Relaxed structures: CdTe

Hydrostatic pressure was applied to CdTe. The atoms and the lattice relaxed at each pressure.

CdTe (P63mc), at 2 GPa, relaxed in r2SCAN (VASP):
{"group": "P6_3mc", "cell": {"a": 4.562, "c": 7.493}, "sites": [["Cd", "2b", "1/3", "2/3", 0.0002], ["Te", "2b", "1/3", "2/3", 0.3741]]}

CdTe (P63mc), at 2 GPa, relaxed in HSEsol (VASP):
{"group": "P6_3mc", "cell": {"a": 4.511, "c": 7.405}, "sites": [["Cd", "2b", "1/3", "2/3", 0.0001], ["Te", "2b", "1/3", "2/3", 0.3742]]}

CdTe (P63mc), at 2 GPa, relaxed in HSE06 (VASP):
{"group": "P6_3mc", "cell": {"a": 4.564, "c": 7.49}, "sites": [["Cd", "2b", "1/3", "2/3", 0], ["Te", "2b", "1/3", "2/3", 0.3743]]}

CdTe (P63mc), at 4 GPa, relaxed in r2SCAN (VASP):
{"group": "P6_3mc", "cell": {"a": 4.502, "c": 7.409}, "sites": [["Cd", "2b", "1/3", "2/3", 0.0005], ["Te", "2b", "1/3", "2/3", 0.3738]]}

CdTe (P63mc), at 4 GPa, relaxed in PBEsol (VASP):
{"group": "P6_3mc", "cell": {"a": 4.46, "c": 7.34}, "sites": [["Cd", "2b", "1/3", "2/3", 0.0006], ["Te", "2b", "1/3", "2/3", 0.3737]]}

CdTe (P63mc), at 4 GPa, relaxed in LDA (Quantum ESPRESSO):
{"group": "P6_3mc", "cell": {"a": 4.422, "c": 7.282}, "sites": [["Cd", "2b", "1/3", "2/3", 0.0006], ["Te", "2b", "1/3", "2/3", 0.3737]]}

CdTe (P63mc), at 4 GPa, relaxed in HSEsol (VASP):
{"group": "P6_3mc", "cell": {"a": 4.457, "c": 7.327}, "sites": [["Cd", "2b", "1/3", "2/3", 0.0004], ["Te", "2b", "1/3", "2/3", 0.3739]]}

CdTe (P63mc), at 4 GPa, relaxed in HSE06 (VASP):
{"group": "P6_3mc", "cell": {"a": 4.504, "c": 7.403}, "sites": [["Cd", "2b", "1/3", "2/3", 0.0003], ["Te", "2b", "1/3", "2/3", 0.374]]}

CdTe (P63mc), at 8 GPa, relaxed in r2SCAN (VASP):
{"group": "P6_3mc", "cell": {"a": 4.404, "c": 7.288}, "sites": [["Cd", "2b", "1/3", "2/3", 0.0014], ["Te", "2b", "1/3", "2/3", 0.3729]]}

CdTe (P63mc), at 8 GPa, relaxed in PBEsol (VASP):
{"group": "P6_3mc", "cell": {"a": 4.366, "c": 7.22}, "sites": [["Cd", "2b", "1/3", "2/3", 0.0013], ["Te", "2b", "1/3", "2/3", 0.373]]}

CdTe (P63mc), at 8 GPa, relaxed in HSEsol (VASP):
{"group": "P6_3mc", "cell": {"a": 4.366, "c": 7.209}, "sites": [["Cd", "2b", "1/3", "2/3", 0.001], ["Te", "2b", "1/3", "2/3", 0.3733]]}

CdTe (P63mc), at 8 GPa, relaxed in HSE06 (VASP):
{"group": "P6_3mc", "cell": {"a": 4.407, "c": 7.274}, "sites": [["Cd", "2b", "1/3", "2/3", 0.001], ["Te", "2b", "1/3", "2/3", 0.3733]]}
